Relaxed structures: Ta3B4

In Ta3B4, one Ta atom in 15 (12-fold site) was replaced by V, Nb or Mo. All runs used one cell of 35 atoms, in which the atoms and the lattice relaxed.

Ta3B4 (started in Immm), relaxed in r2SCAN+D3(BJ):
{"group": "C2/m", "cell": {"a": 4.521, "b": 13.958, "c": 3.122, "beta": 133.66}, "sites": [["B", "4g", 0, 0.4358, 0], ["B", "4h", 0, 0.3665, 0.5], ["Ta", "2a", 0, 0, 0], ["Ta", "4h", 0, 0.1851, 0.5]]}

Ta3B4 (started in Immm), relaxed in HISS:
{"group": "C2/m", "cell": {"a": 4.523, "b": 13.926, "c": 3.121, "beta": 133.63}, "sites": [["B", "4g", 0, 0.4358, 0], ["B", "4h", 0, 0.3663, 0.5], ["Ta", "2a", 0, 0, 0], ["Ta", "4h", 0, 0.1849, 0.5]]}

V substituting for Ta (12-fold site) in Ta3B4 (Immm), 1 in 15, relaxed in r2SCAN:
{"group": "C2/m", "cell": {"a": 9.926, "b": 13.976, "c": 7.053, "beta": 133.07}, "sites": [["B", "4g", 0, 0.4359, 0], ["B", "4h", 0, 0.1329, 0.5], ["B", "8j", 0.0984, 0.0635, 0.3955], ["B", "8j", 0.1003, 0.3666, 0.8999], ["B", "8j", 0.1979, 0.1321, 0.2968], ["B", "8j", 0.2035, 0.4365, 0.8026], ["Ta", "4h", 0, 0.3152, 0.5], ["Ta", "4i", 0.0989, 0.5, 0.3989], ["Ta", "4i", 0.1994, 0, 0.8007], ["Ta", "8j", 0.0997, 0.1848, 0.9005], ["Ta", "8j", 0.2006, 0.3153, 0.3011], ["V", "2a", 0, 0, 0]]}

V substituting for Ta (12-fold site) in Ta3B4 (Immm), 1 in 15, relaxed in PBEsol:
{"group": "C2/m", "cell": {"a": 9.894, "b": 13.94, "c": 7.029, "beta": 133.14}, "sites": [["B", "4g", 0, 0.4358, 0], ["B", "4h", 0, 0.133, 0.5], ["B", "8j", 0.0984, 0.0636, 0.3953], ["B", "8j", 0.1003, 0.3666, 0.9], ["B", "8j", 0.1979, 0.1321, 0.2967], ["B", "8j", 0.2036, 0.4364, 0.8027], ["Ta", "4h", 0, 0.3151, 0.5], ["Ta", "4i", 0.0991, 0.5, 0.3993], ["Ta", "4i", 0.1993, 0, 0.8004], ["Ta", "8j", 0.0997, 0.185, 0.9004], ["Ta", "8j", 0.2006, 0.3151, 0.3012], ["V", "2a", 0, 0, 0]]}

V substituting for Ta (12-fold site) in Ta3B4 (Immm), 1 in 15, relaxed in r2SCAN+D3(BJ):
{"group": "C2/m", "cell": {"a": 9.887, "b": 13.923, "c": 7.024, "beta": 133.09}, "sites": [["B", "4g", 0, 0.4359, 0], ["B", "4h", 0, 0.1329, 0.5], ["B", "8j", 0.0984, 0.0635, 0.3953], ["B", "8j", 0.1003, 0.3666, 0.8999], ["B", "8j", 0.1978, 0.1321, 0.2967], ["B", "8j", 0.2036, 0.4365, 0.8027], ["Ta", "4h", 0, 0.3151, 0.5], ["Ta", "4i", 0.099, 0.5, 0.399], ["Ta", "4i", 0.1994, 0, 0.8006], ["Ta", "8j", 0.0997, 0.1849, 0.9005], ["Ta", "8j", 0.2006, 0.3152, 0.3011], ["V", "2a", 0, 0, 0]]}

V substituting for Ta (12-fold site) in Ta3B4 (Immm), 1 in 15, relaxed in HSE06:
{"group": "C2/m", "cell": {"a": 9.915, "b": 13.946, "c": 7.046, "beta": 133.09}, "sites": [["B", "4g", 0, 0.4359, 0], ["B", "4h", 0, 0.1331, 0.5], ["B", "8j", 0.0983, 0.0635, 0.3951], ["B", "8j", 0.1004, 0.3665, 0.9], ["B", "8j", 0.1978, 0.1322, 0.2967], ["B", "8j", 0.2037, 0.4365, 0.8028], ["Ta", "4h", 0, 0.3153, 0.5], ["Ta", "4i", 0.0991, 0.5, 0.3991], ["Ta", "4i", 0.1994, 0, 0.8004], ["Ta", "8j", 0.0997, 0.1847, 0.9005], ["Ta", "8j", 0.2005, 0.3153, 0.3011], ["V", "2a", 0, 0, 0]]}

V substituting for Ta (12-fold site) in Ta3B4 (Immm), 1 in 15, relaxed in HISS:
{"group": "C2/m", "cell": {"a": 9.883, "b": 13.89, "c": 7.024, "beta": 133.05}, "sites": [["B", "4g", 0, 0.4359, 0], ["B", "4h", 0, 0.133, 0.5], ["B", "8j", 0.0983, 0.0634, 0.3952], ["B", "8j", 0.1004, 0.3665, 0.9], ["B", "8j", 0.198, 0.1322, 0.2969], ["B", "8j", 0.2036, 0.4366, 0.8026], ["Ta", "4h", 0, 0.3153, 0.5], ["Ta", "4i", 0.0989, 0.5, 0.3988], ["Ta", "4i", 0.1995, 0, 0.8005], ["Ta", "8j", 0.0996, 0.1846, 0.9006], ["Ta", "8j", 0.2005, 0.3154, 0.3011], ["V", "2a", 0, 0, 0]]}

Nb substituting for Ta (12-fold site) in Ta3B4 (Immm), 1 in 15, relaxed in r2SCAN:
{"group": "C2/m", "cell": {"a": 9.962, "b": 14.013, "c": 7.079, "beta": 133.06}, "sites": [["B", "4g", 0, 0.4359, 0], ["B", "4h", 0, 0.1335, 0.5], ["B", "8j", 0.0999, 0.3665, 0.8998], ["B", "8j", 0.1001, 0.0643, 0.4006], ["B", "8j", 0.1995, 0.4357, 0.7996], ["B", "8j", 0.2003, 0.1338, 0.3004], ["Nb", "2a", 0, 0, 0], ["Ta", "4h", 0, 0.3148, 0.5], ["Ta", "4i", 0.1, 0.5, 0.4], ["Ta", "4i", 0.2001, 0, 0.8004], ["Ta", "8j", 0.1, 0.1851, 0.9001], ["Ta", "8j", 0.2, 0.315, 0.2999]]}

Nb substituting for Ta (12-fold site) in Ta3B4 (Immm), 1 in 15, relaxed in PBEsol:
{"group": "C2/m", "cell": {"a": 9.928, "b": 13.976, "c": 7.053, "beta": 133.13}, "sites": [["B", "4g", 0, 0.4358, 0], ["B", "4h", 0, 0.1335, 0.5], ["B", "8j", 0.0999, 0.3664, 0.8998], ["B", "8j", 0.1, 0.0643, 0.4004], ["B", "8j", 0.1996, 0.4356, 0.7997], ["B", "8j", 0.2002, 0.1337, 0.3003], ["Nb", "2a", 0, 0, 0], ["Ta", "4h", 0, 0.3147, 0.5], ["Ta", "4i", 0.1, 0.5, 0.4001], ["Ta", "4i", 0.2, 0, 0.8003], ["Ta", "8j", 0.1, 0.1852, 0.9001], ["Ta", "8j", 0.2, 0.3148, 0.2999]]}

Nb substituting for Ta (12-fold site) in Ta3B4 (Immm), 1 in 15, relaxed in r2SCAN+D3(BJ):
{"group": "C2/m", "cell": {"a": 9.922, "b": 13.96, "c": 7.049, "beta": 133.08}, "sites": [["B", "4g", 0, 0.4359, 0], ["B", "4h", 0, 0.1335, 0.5], ["B", "8j", 0.0999, 0.3665, 0.8998], ["B", "8j", 0.1001, 0.0643, 0.4006], ["B", "8j", 0.1995, 0.4357, 0.7996], ["B", "8j", 0.2003, 0.1338, 0.3005], ["Nb", "2a", 0, 0, 0], ["Ta", "4h", 0, 0.3147, 0.5], ["Ta", "4i", 0.1, 0.5, 0.4], ["Ta", "4i", 0.2001, 0, 0.8004], ["Ta", "8j", 0.1, 0.1852, 0.9001], ["Ta", "8j", 0.2, 0.3149, 0.2999]]}

Nb substituting for Ta (12-fold site) in Ta3B4 (Immm), 1 in 15, relaxed in HSE06:
{"group": "C2/m", "cell": {"a": 9.952, "b": 13.982, "c": 7.072, "beta": 133.08}, "sites": [["B", "4g", 0, 0.4358, 0], ["B", "4h", 0, 0.1336, 0.5], ["B", "8j", 0.0999, 0.3663, 0.8998], ["B", "8j", 0.1, 0.0642, 0.4003], ["B", "8j", 0.1997, 0.4358, 0.7998], ["B", "8j", 0.2001, 0.1338, 0.3002], ["Nb", "2a", 0, 0, 0], ["Ta", "4h", 0, 0.3149, 0.5], ["Ta", "4i", 0.1, 0.5, 0.4001], ["Ta", "4i", 0.2, 0, 0.8003], ["Ta", "8j", 0.1, 0.185, 0.9001], ["Ta", "8j", 0.2, 0.3151, 0.3]]}

Nb substituting for Ta (12-fold site) in Ta3B4 (Immm), 1 in 15, relaxed in HISS:
{"group": "C2/m", "cell": {"a": 9.921, "b": 13.928, "c": 7.051, "beta": 133.05}, "sites": [["B", "4g", 0, 0.4359, 0], ["B", "4h", 0, 0.1336, 0.5], ["B", "8j", 0.0999, 0.3663, 0.8998], ["B", "8j", 0.1, 0.0642, 0.4003], ["B", "8j", 0.1997, 0.4358, 0.7997], ["B", "8j", 0.2002, 0.1338, 0.3003], ["Nb", "2a", 0, 0, 0], ["Ta", "4h", 0, 0.315, 0.5], ["Ta", "4i", 0.1, 0.5, 0.4], ["Ta", "4i", 0.2, 0, 0.8003], ["Ta", "8j", 0.1, 0.1849, 0.9001], ["Ta", "8j", 0.2, 0.3151, 0.2999]]}

Mo substituting for Ta (12-fold site) in Ta3B4 (Immm), 1 in 15, relaxed in r2SCAN:
{"group": "C2/m", "cell": {"a": 9.948, "b": 13.987, "c": 7.071, "beta": 133.06}, "sites": [["B", "4g", 0, 0.436, 0], ["B", "4h", 0, 0.1333, 0.5], ["B", "8j", 0.0997, 0.0639, 0.3999], ["B", "8j", 0.1001, 0.3663, 0.9002], ["B", "8j", 0.1997, 0.1336, 0.2996], ["B", "8j", 0.2006, 0.4358, 0.8001], ["Mo", "2a", 0, 0, 0], ["Ta", "4h", 0, 0.315, 0.5], ["Ta", "4i", 0.0978, 0.5, 0.3974], ["Ta", "4i", 0.1999, 0, 0.8016], ["Ta", "8j", 0.1, 0.1851, 0.9003], ["Ta", "8j", 0.2004, 0.3154, 0.3009]]}

Mo substituting for Ta (12-fold site) in Ta3B4 (Immm), 1 in 15, relaxed in PBEsol:
{"group": "C2/m", "cell": {"a": 9.915, "b": 13.951, "c": 7.046, "beta": 133.14}, "sites": [["B", "4g", 0, 0.4359, 0], ["B", "4h", 0, 0.1334, 0.5], ["B", "8j", 0.0996, 0.0641, 0.3996], ["B", "8j", 0.1001, 0.3662, 0.9002], ["B", "8j", 0.1996, 0.1336, 0.2995], ["B", "8j", 0.2008, 0.4358, 0.8003], ["Mo", "2a", 0, 0, 0], ["Ta", "4h", 0, 0.3149, 0.5], ["Ta", "4i", 0.098, 0.5, 0.3979], ["Ta", "4i", 0.1998, 0, 0.8012], ["Ta", "8j", 0.1, 0.1852, 0.9003], ["Ta", "8j", 0.2004, 0.3152, 0.3009]]}

Mo substituting for Ta (12-fold site) in Ta3B4 (Immm), 1 in 15, relaxed in r2SCAN+D3(BJ):
{"group": "C2/m", "cell": {"a": 9.909, "b": 13.937, "c": 7.042, "beta": 133.11}, "sites": [["B", "4g", 0, 0.436, 0], ["B", "4h", 0, 0.1334, 0.5], ["B", "8j", 0.0996, 0.064, 0.3998], ["B", "8j", 0.1001, 0.3663, 0.9002], ["B", "8j", 0.1997, 0.1336, 0.2995], ["B", "8j", 0.2006, 0.4358, 0.8002], ["Mo", "2a", 0, 0, 0], ["Ta", "4h", 0, 0.3149, 0.5], ["Ta", "4i", 0.0979, 0.5, 0.3977], ["Ta", "4i", 0.1998, 0, 0.8014], ["Ta", "8j", 0.1, 0.1851, 0.9003], ["Ta", "8j", 0.2003, 0.3153, 0.3008]]}

Mo substituting for Ta (12-fold site) in Ta3B4 (Immm), 1 in 15, relaxed in HSE06:
{"group": "C2/m", "cell": {"a": 9.937, "b": 13.957, "c": 7.063, "beta": 133.08}, "sites": [["B", "4g", 0, 0.436, 0], ["B", "4h", 0, 0.1335, 0.5], ["B", "8j", 0.0996, 0.0639, 0.3997], ["B", "8j", 0.1002, 0.3661, 0.9003], ["B", "8j", 0.1996, 0.1336, 0.2994], ["B", "8j", 0.2008, 0.4359, 0.8002], ["Mo", "2a", 0, 0, 0], ["Ta", "4h", 0, 0.3151, 0.5], ["Ta", "4i", 0.0976, 0.5, 0.3972], ["Ta", "4i", 0.1998, 0, 0.8017], ["Ta", "8j", 0.1, 0.1851, 0.9003], ["Ta", "8j", 0.2004, 0.3154, 0.301]]}

Mo substituting for Ta (12-fold site) in Ta3B4 (Immm), 1 in 15, relaxed in HISS:
{"group": "C2/m", "cell": {"a": 9.905, "b": 13.904, "c": 7.041, "beta": 133.05}, "sites": [["B", "4g", 0, 0.4361, 0], ["B", "4h", 0, 0.1334, 0.5], ["B", "8j", 0.0996, 0.0639, 0.3998], ["B", "8j", 0.1002, 0.3662, 0.9003], ["B", "8j", 0.1996, 0.1336, 0.2994], ["B", "8j", 0.2007, 0.4359, 0.8001], ["Mo", "2a", 0, 0, 0], ["Ta", "4h", 0, 0.3151, 0.5], ["Ta", "4i", 0.0974, 0.5, 0.397], ["Ta", "4i", 0.1999, 0, 0.8019], ["Ta", "8j", 0.1, 0.185, 0.9003], ["Ta", "8j", 0.2003, 0.3155, 0.301]]}
